Relaxed structures: As3PTe6

In As3PTe6, every Te atom was replaced by S or Se. Each began in the structure of As3PTe6, and the atoms and the lattice relaxed within its symmetry.

As3PTe6 (Pm), relaxed in rVV10 (our DFT code):
{"group": "Pm", "cell": {"a": 7.194, "b": 4.127, "c": 10.195, "beta": 102.21}, "sites": [["As", "1a", 0.4098, 0, 0.2224], ["As", "1a", 0.6325, 0, 0.8323], ["As", "1b", 0.8711, 0.5, 0.1658], ["P", "1b", 0.0844, 0.5, 0.7733], ["Te", "1a", 0.215, 0, 0.6437], ["Te", "1a", 0.7809, 0, 0.3506], ["Te", "1a", 0.9996, 0, 0.9926], ["Te", "1b", 0.2747, 0.5, 0.3661], ["Te", "1b", 0.5013, 0.5, 0.0038], ["Te", "1b", 0.7306, 0.5, 0.6495]]}

As3PTe6 (Pm), relaxed in BEEF-vdW (VASP):
{"group": "Pm", "cell": {"a": 7.218, "b": 4.082, "c": 10.544, "beta": 100.71}, "sites": [["As", "1a", 0.4051, 0, 0.2244], ["As", "1a", 0.6467, 0, 0.8418], ["As", "1b", 0.859, 0.5, 0.1575], ["P", "1b", 0.0889, 0.5, 0.7707], ["Te", "1a", 0.2179, 0, 0.6475], ["Te", "1a", 0.7684, 0, 0.3376], ["Te", "1a", 0.9959, 0, 0.9915], ["Te", "1b", 0.2685, 0.5, 0.3605], ["Te", "1b", 0.5063, 0.5, 0.0058], ["Te", "1b", 0.7433, 0.5, 0.6627]]}

As3PTe6 (Pm), relaxed in HSE06+D3(BJ) (VASP):
{"group": "Pm", "cell": {"a": 6.852, "b": 3.944, "c": 9.698, "beta": 103.26}, "sites": [["As", "1a", 0.4063, 0, 0.2123], ["As", "1a", 0.6177, 0, 0.8237], ["As", "1b", 0.8785, 0.5, 0.1689], ["P", "1b", 0.087, 0.5, 0.7905], ["Te", "1a", 0.0049, 0, 0.9908], ["Te", "1a", 0.2114, 0, 0.6477], ["Te", "1a", 0.7895, 0, 0.3533], ["Te", "1b", 0.2836, 0.5, 0.3679], ["Te", "1b", 0.4957, 0.5, 0.0006], ["Te", "1b", 0.7254, 0.5, 0.6444]]}

As3PS6 (Pm), relaxed in rVV10 (our DFT code):
{"group": "Pm", "cell": {"a": 6.686, "b": 3.599, "c": 9.427, "beta": 103.29}, "sites": [["As", "1a", 0.3984, 0, 0.2294], ["As", "1a", 0.654, 0, 0.8356], ["As", "1b", 0.8519, 0.5, 0.1661], ["P", "1b", 0.0892, 0.5, 0.7641], ["S", "1a", 0.1928, 0, 0.644], ["S", "1a", 0.7501, 0, 0.3344], ["S", "1a", 0.9776, 0, 0.9961], ["S", "1b", 0.2955, 0.5, 0.3658], ["S", "1b", 0.5256, 0.5, 0.0007], ["S", "1b", 0.765, 0.5, 0.6639]]}

As3PS6 (Pm), relaxed in HSE06+D3(BJ) (VASP):
{"group": "Pm", "cell": {"a": 7.094, "b": 3.426, "c": 8.986, "beta": 107.56}, "sites": [["As", "1a", 0.3953, 0, 0.2133], ["As", "1a", 0.6656, 0, 0.8238], ["As", "1b", 0.8387, 0.5, 0.1752], ["P", "1b", 0.0918, 0.5, 0.7817], ["S", "1a", 0.1757, 0, 0.6558], ["S", "1a", 0.7262, 0, 0.3299], ["S", "1a", 0.957, 0, 0.0087], ["S", "1b", 0.318, 0.5, 0.3573], ["S", "1b", 0.5461, 0.5, 0.987], ["S", "1b", 0.7857, 0.5, 0.6673]]}

As3PSe6 (Pm), relaxed in rVV10 (our DFT code):
{"group": "Pm", "cell": {"a": 6.765, "b": 3.82, "c": 9.696, "beta": 102.24}, "sites": [["As", "1a", 0.4052, 0, 0.2287], ["As", "1a", 0.6409, 0, 0.8355], ["As", "1b", 0.8641, 0.5, 0.1652], ["P", "1b", 0.0863, 0.5, 0.7654], ["Se", "1a", 0.2079, 0, 0.6414], ["Se", "1a", 0.769, 0, 0.3451], ["Se", "1a", 0.9935, 0, 0.9938], ["Se", "1b", 0.2804, 0.5, 0.3675], ["Se", "1b", 0.5084, 0.5, 0.0027], ["Se", "1b", 0.7444, 0.5, 0.6548]]}

As3PSe6 (Pm), relaxed in BEEF-vdW (VASP):
{"group": "Pm", "cell": {"a": 6.922, "b": 3.756, "c": 10.413, "beta": 100.73}, "sites": [["As", "1a", 0.394, 0, 0.2218], ["As", "1a", 0.6615, 0, 0.8487], ["As", "1b", 0.8451, 0.5, 0.1527], ["P", "1b", 0.0966, 0.5, 0.7724], ["Se", "1a", 0.2098, 0, 0.6556], ["Se", "1a", 0.7452, 0, 0.3193], ["Se", "1a", 0.9852, 0, 0.995], ["Se", "1b", 0.2761, 0.5, 0.351], ["Se", "1b", 0.5187, 0.5, 0.003], ["Se", "1b", 0.7677, 0.5, 0.6804]]}

As3PSe6 (Pm), relaxed in HSE06+D3(BJ) (VASP):
{"group": "Pm", "cell": {"a": 6.488, "b": 3.654, "c": 9.412, "beta": 102.49}, "sites": [["As", "1a", 0.4024, 0, 0.2229], ["As", "1a", 0.6394, 0, 0.8347], ["As", "1b", 0.8641, 0.5, 0.1634], ["P", "1b", 0.0893, 0.5, 0.7749], ["Se", "1a", 0.2067, 0, 0.646], ["Se", "1a", 0.7713, 0, 0.3418], ["Se", "1a", 0.9969, 0, 0.9909], ["Se", "1b", 0.2821, 0.5, 0.3652], ["Se", "1b", 0.5046, 0.5, 0.0029], ["Se", "1b", 0.7431, 0.5, 0.6573]]}

As3PSe6 (Pm), held on the lattice of As3PTe6, relaxed in r2SCAN+D3(BJ) (our DFT code):
{"group": "Pm", "cell": {"a": 7.0, "b": 4.002, "c": 10.241, "beta": 102.04}, "sites": [["As", "1a", 0.4094, 0, 0.2122], ["As", "1a", 0.656, 0, 0.8493], ["As", "1b", 0.8498, 0.5, 0.1509], ["P", "1b", 0.0813, 0.5, 0.7828], ["Se", "1a", 0.186, 0, 0.6716], ["Se", "1a", 0.7532, 0, 0.3104], ["Se", "1a", 0.9746, 0, 0.997], ["Se", "1b", 0.3034, 0.5, 0.3364], ["Se", "1b", 0.5285, 0.5, 0.0008], ["Se", "1b", 0.7579, 0.5, 0.6886]]}

As3PSe6 (Pm), held on the lattice of As3PTe6, relaxed in rVV10 (our DFT code):
{"group": "Pm", "cell": {"a": 7.195, "b": 4.127, "c": 10.196, "beta": 102.21}, "sites": [["As", "1a", 0.4079, 0, 0.2168], ["As", "1a", 0.6566, 0, 0.8457], ["As", "1b", 0.8509, 0.5, 0.1575], ["P", "1b", 0.0826, 0.5, 0.7748], ["Se", "1a", 0.1902, 0, 0.6632], ["Se", "1a", 0.7505, 0, 0.3205], ["Se", "1a", 0.9746, 0, 0.0011], ["Se", "1b", 0.2966, 0.5, 0.3421], ["Se", "1b", 0.5289, 0.5, 0.9986], ["Se", "1b", 0.7612, 0.5, 0.6797]]}

As3PSe6 (Pm), held on the lattice of As3PTe6, relaxed in HSE06+D3(BJ) (VASP):
{"group": "Pm", "cell": {"a": 6.851, "b": 3.942, "c": 9.706, "beta": 103.13}, "sites": [["As", "1a", 0.4091, 0, 0.2164], ["As", "1a", 0.6489, 0, 0.8408], ["As", "1b", 0.8557, 0.5, 0.1578], ["P", "1b", 0.0816, 0.5, 0.7805], ["Se", "1a", 0.185, 0, 0.6617], ["Se", "1a", 0.7611, 0, 0.3234], ["Se", "1a", 0.9789, 0, 0.9963], ["Se", "1b", 0.3046, 0.5, 0.3482], ["Se", "1b", 0.5237, 0.5, 0.9996], ["Se", "1b", 0.7515, 0.5, 0.6752]]}
